Relaxed structures: CsPbI2Br

The crystal structure of CsPbI2Br was changed from Pmmm to P21/m or P4/mmm. The composition was held, and the atoms and the lattice relaxed within each structure's symmetry.

CsPbI2Br (Pmmm), started as Pmmm, unstable to distortion according to a learned potential, relaxed in LDA (VASP):
{"group": "Pmmm", "cell": {"a": 4.418, "b": 5.72, "c": 8.201}, "sites": [["Br", "1f", 0.5, 0.5, 0], ["Cs", "1h", 0.5, 0.5, 0.5], ["I", "2q", 0, 0, 0.2782], ["Pb", "1b", 0.5, 0, 0]]}

CsPbI2Br (Pmmm), started as Pmmm, unstable to distortion according to a learned potential, relaxed in revPBE+D3 (GPAW):
{"group": "Pmmm", "cell": {"a": 4.725, "b": 5.925, "c": 8.477}, "sites": [["Br", "1f", 0.5, 0.5, 0], ["Cs", "1h", 0.5, 0.5, 0.5], ["I", "2q", 0, 0, 0.2666], ["Pb", "1b", 0.5, 0, 0]]}

CsPbI2Br (P4/mmm), unstable to distortion according to a learned potential, relaxed in LDA (VASP):
{"group": "P4/mmm", "cell": {"a": 6.18, "c": 5.769}, "sites": [["Br", "1b", 0, 0, 0.5], ["Cs", "1d", 0.5, 0.5, 0.5], ["I", "2f", 0, 0.5, 0], ["Pb", "1a", 0, 0, 0]]}

CsPbI2Br (P4/mmm), unstable to distortion according to a learned potential, relaxed in revPBE+D3 (GPAW):
{"group": "P4/mmm", "cell": {"a": 6.326, "c": 5.973}, "sites": [["Br", "1b", 0, 0, 0.5], ["Cs", "1d", 0.5, 0.5, 0.5], ["I", "2f", 0, 0.5, 0], ["Pb", "1a", 0, 0, 0]]}
